Relaxed structures: SnMoS4

The amount of In in SnMoS4 was varied, by putting it in place of one Sn atom in cells of 54 and 24 atoms. In each cell the atoms and the lattice relaxed.

In substituting for Sn in SnMoS4 (P-6m2), 11.1% In, relaxed in PBE+D3(BJ) (VASP):
{"group": "P-6m2", "cell": {"a": 10.097, "c": 11.871}, "sites": [["In", "1a", 0, 0, 0], ["Mo", "3k", 0.2222, 0.1111, 0.5], ["Mo", "3k", 0.2223, 0.4445, 0.5], ["Mo", "3k", 0.5555, 0.111, 0.5], ["S", "2g", 0, 0, 0.3738], ["S", "2h", "1/3", "2/3", 0.3738], ["S", "2i", "2/3", "1/3", 0.3739], ["S", "6n", 0.2222, 0.4445, 0.1382], ["S", "6n", 0.2254, 0.1127, 0.1403], ["S", "6n", 0.5553, 0.1105, 0.1379], ["S", "12o", 0.0001, 0.3334, 0.3739], ["Sn", "1c", "1/3", "2/3", 0], ["Sn", "1e", "2/3", "1/3", 0], ["Sn", "6l", 0.3316, 0.0012, 0]]}

In substituting for Sn in SnMoS4 (P-6m2), 25% In, spin-polarized, relaxed in PBE+D3(BJ) (VASP):
{"group": "P-6m2", "cell": {"a": 6.712, "c": 11.965}, "sites": [["In", "1a", 0, 0, 0], ["Mo", "1d", "1/3", "2/3", 0.5], ["Mo", "3k", 0.3333, 0.1667, 0.5], ["S", "2g", 0, 0, 0.3745], ["S", "2h", "1/3", "2/3", 0.1374], ["S", "6n", 0.0002, 0.5001, 0.3746], ["S", "6n", 0.3373, 0.1687, 0.1392], ["Sn", "3j", 0.5011, 0.0023, 0]]}
